Relaxed structures: ZrHfCN

The amount of W in ZrHfCN was varied, by putting it in place of one Zr atom in cells of 28 and 16 atoms. In each cell the atoms and the lattice relaxed.

W substituting for Zr in ZrHfCN (R3m), 14.3% W, relaxed in PBE (VASP):
{"group": "R3", "cell": {"a": 8.603, "c": 15.985}, "sites": [["C", "3a", 0, 0, 0.785], ["C", "9b", 0.0469, 0.8125, 0.4515], ["C", "9b", 0.1422, 0.428, 0.7845], ["Hf", "3a", 0, 0, 0.0373], ["Hf", "9b", 0.0434, 0.8067, 0.7041], ["Hf", "9b", 0.1447, 0.4293, 0.0374], ["N", "3a", 0, 0, 0.2873], ["N", "9b", 0.0472, 0.8097, 0.9541], ["N", "9b", 0.1461, 0.4347, 0.2866], ["W", "3a", 0, 0, 0.5235], ["Zr", "9b", 0.0507, 0.8096, 0.202], ["Zr", "9b", 0.1409, 0.4252, 0.5353]]}

W substituting for Zr in ZrHfCN (R3m), 25% W, relaxed in PBE (VASP):
{"group": "R3m", "cell": {"a": 6.476, "c": 15.938}, "sites": [["C", "3a", 0, 0, 0.4988], ["C", "9b", 0.1701, 0.3402, 0.8334], ["Hf", "3a", 0, 0, 0.7563], ["Hf", "9b", 0.1675, 0.3349, 0.0836], ["N", "3a", 0, 0, 0.0023], ["N", "9b", 0.0046, 0.5023, 0.0006], ["W", "3a", 0, 0, 0.238], ["Zr", "9b", 0.0026, 0.5013, 0.2505]]}
